CdZnAl2Ga2O8 (Imm2)

This crystal was derived from CdZnIn4O8 (F-43m; itself made from ZnIn2O4 by substitution) by replacing In by Ga, then replacing 50% of the Ga by Al in an ordered pattern.

How was it computed?
The geometry is from PBEsol (Quantum ESPRESSO, 50 Ry cutoff) under symmetry constraints. Single-point runs followed with the hybrid PBE0@PBE (GPAW). Values from the machine-learned potential MACE-MPA-0 follow a separate relaxation.

Computing times, on virtual CPUs of a shared server
Method | k-points | One run
PBEsol (Quantum ESPRESSO) | 6×6×6 | 3.2 min on 8 CPUs
LAK (VASP) | 6×6×6 | not given
PBE0@PBE (GPAW) | 3×3×3 | not given
MACE-MPA-0 | n/a | under 1 s on 1 CPU
One run is the wall time to compute the 14-atom cell from scratch, at fixed geometry with those k-points, plus any analysis of its bands, orbitals and charges, which differs between methods.

Where are the atoms?
data_CdZnAl2Ga2O8
_symmetry_space_group_name_H-M 'Imm2'
_symmetry_Int_Tables_number 44
_cell_length_a 5.857
_cell_length_b 5.973
_cell_length_c 8.388
_cell_angle_alpha 90
_cell_angle_beta 90
_cell_angle_gamma 90
loop_
_atom_site_label
_atom_site_fract_x
_atom_site_fract_y
_atom_site_fract_z
O1 0 0.2187 0.8841
O2 0.2291 0 0.1076
O3 0.2806 0 0.6488
O4 0 0.2936 0.3612
Zn1 0.5 0 0.2516
Cd1 0 0 0.4946
Al1 0.2507 0 0.8748
Ga1 0 0.2507 0.1253

What does the calculation predict?
Property | Method and value
Band gap (eV) | PBEsol gives 2.53, PBE0@PBE gives 4.94
Formation energy (eV/atom) | PBEsol gives −2.178, MACE-MPA-0 gives −2.254
Volume per atom (Å³) | PBEsol gives 10.48, MACE-MPA-0 gives 10.82
Bulk modulus (GPa) | MACE-MPA-0 gives 165

In PBEsol the gap is direct; the valence edge is mainly O p.

What is known of its stability?
At 0 K, MACE-MPA-0 finds no imaginary vibration at the zone centre. Its PBEsol energy of mixing from CdZnGa4O8 and CdZnAl4O8 in the F-43m structure is +5 meV/atom.